Computed properties of AgInV2O6 (P4/mmm)

This crystal was built from CuInV2O6 (P4/mmm; itself made from PbTiO3 by substitution) by replacing Cu by Ag.

VASP relaxed the cell in PBEsol, with PBE PAW potentials (O, V_sv, Ag, In_d), a 520 eV cutoff, Gaussian smearing of 0.1 eV. A copy was also relaxed with the machine-learned potential PET-OMat-S.

Computing times, on virtual CPUs of a shared server
Method | k-points | One run
PBEsol (VASP) | 8×8×4 | 3.6 min on 8 CPUs
PET-OMat-S | n/a | under 1 s on 1 CPU
One run is the wall time to compute the 10-atom cell from scratch, at fixed geometry with those k-points, plus any analysis of its bands, orbitals and charges, which differs between methods.

A machine-learned potential finds that this structure, once disturbed, distorts and gains at least 156 meV per atom. The density of states is a broadened average over interpolated bands, and can be 20% or more from the value at the Fermi level itself. PBEsol often misses the gap of magnetic compounds like this one. The spins were started parallel, and another order may lie lower. The k-mesh alone can make changes of about 3% in the density of states, so its trend here is hardly resolved.

The crystal is tetragonal (P4/mmm). Its primitive cell in POSCAR format:
AgInV2O6
1.0
3.7576 0 0
0 3.7576 0
0 0 7.5543
O V Ag In
6 2 1 1
Direct
0 0.5 0.257
0.5 0 0.257
0.5 0.5 0
0 0.5 0.743
0.5 0 0.743
0.5 0.5 0.5
0.5 0.5 0.2438
0.5 0.5 0.7562
0 0 0
0 0 0.5

Formation energy (eV/atom): PBEsol gives −1.709
Spin moment per atom (μB): PBEsol gives 0.07
Volume per atom (Å³): PBEsol gives 10.67, PET-OMat-S gives 11.49
Density of states at E_F (states/eV per atom): PBEsol gives 0.39

It has no band gap in PBEsol, and the states at the Fermi level are mainly V d. With 11×11×6 k-points in place of 8×8×4, PBEsol converged to another spin state.

At 0 K, PET-OMat-S finds it unstable, with imaginary vibration at the zone centre (down to 167i cm⁻¹).